Tetragonal Ti3RhPt2 from first principles

Ti3RhPt2 was derived from Ta3RhPt2 (P4/mmm) by replacing Ta by Ti.

Our DFT code relaxed the cell in PBEsol, with our DFT code's soft PAW datasets, plane waves to 420 eV, Gaussian smearing of 0.1 eV.

Computing times, on virtual CPUs of a shared AMD EPYC server
Method | k-points | One run
PBEsol (our DFT code) | 13×13×3 | 25 s on 1 CPU
r2SCAN (our DFT code) | 13×13×3 | 35 s on 1 CPU
TM (VASP) | 13×13×3 | not given
HSE06 (our DFT code) | 11×11×3 | 49 s on 4 CPUs
HISS+SOC (our DFT code) | 11×11×3 | 2.1 min on 16 CPUs
PBEsol+DMFT (w2dynamics) | 16×16×4 | not given
One run is the wall time to compute the 6-atom cell from scratch, at fixed geometry with those k-points, plus any analysis of its bands, orbitals and charges, which differs between methods. DMFT's k-points and times are for primitive cells, which can have fewer atoms, and one run covers its bands and all the iterations of its loop.

The plasma energy is the unscreened one, from the bands' slopes on the Fermi surface, which was sampled on a fine grid of its own, and not on the k-mesh. It is not the plasmon's energy, which is shifted by transitions between bands. Among metals that have been measured, Drude fits to optical data mostly come within 10% of such values for simple and noble metals. They are up to about 40% lower for transition metals and their compounds, and lower still for strongly correlated ones. The mean over directions is a root mean square. Spin-orbit coupling can matter with Pt: in tests on metals with 5d elements, it lowered the plasma energy by 5% typically and 17% at most. The product ρλ of resistivity and mean free path follows from the Fermi surface alone, which was sampled on a fine grid of its own, and not on the k-mesh. It assumes one mean free path λ for all electrons, and gives neither ρ nor λ by itself. The smaller it is, the less resistivity a thin film's or wire's surfaces add. As a guide to real films it is rough: among metals that have been measured, fits to resistivity against thickness match it for some, and are larger for most, at times tenfold. The mean over directions is a harmonic one. Spin-orbit coupling can matter with Pt: in tests on W and Pt, it raised ρλ by 10 to 25%.

The crystal is tetragonal (P4/mmm). Its primitive cell in POSCAR format:
Ti3RhPt2
1.0
2.8218 0 0
0 2.8218 0
0 0 11.156
Rh Ti Pt
1 3 2
Direct
0.5 0.5 0.5
0 0 0
0 0 0.342
0 0 0.658
0.5 0.5 0.1709
0.5 0.5 0.8291

Method | Formation energy (eV/atom) | Volume per atom (Å³) | Drude plasma energy (mean over directions), in eV | Resistivity times mean free path, ρλ (mean over directions), in 10⁻¹⁶ Ω m²
PBEsol | −0.856 | 14.80 | 5.49 | 6.63

It has no band gap in PBEsol, and the states at the Fermi level are mainly Ti d. It has none in HSE06 or HISS+SOC either. Dynamical mean-field theory (PBEsol+DMFT in w2dynamics; U = 4.5 eV and J = 0.67 eV on Rh d; U = 3.7 eV and J = 0.57 eV on Ti d) describes the paramagnet at 600 K. Such results depend on U and J. The paramagnet is a Fermi liquid. It has a mass enhancement of 1.2 and no large unscreened d moment.

At 0 K, PBEsol finds an imaginary vibration in a supercell of 300 atoms, which may only come from too few k-points, though PBEsol in the program VASP finds no imaginary vibration at the zone centre.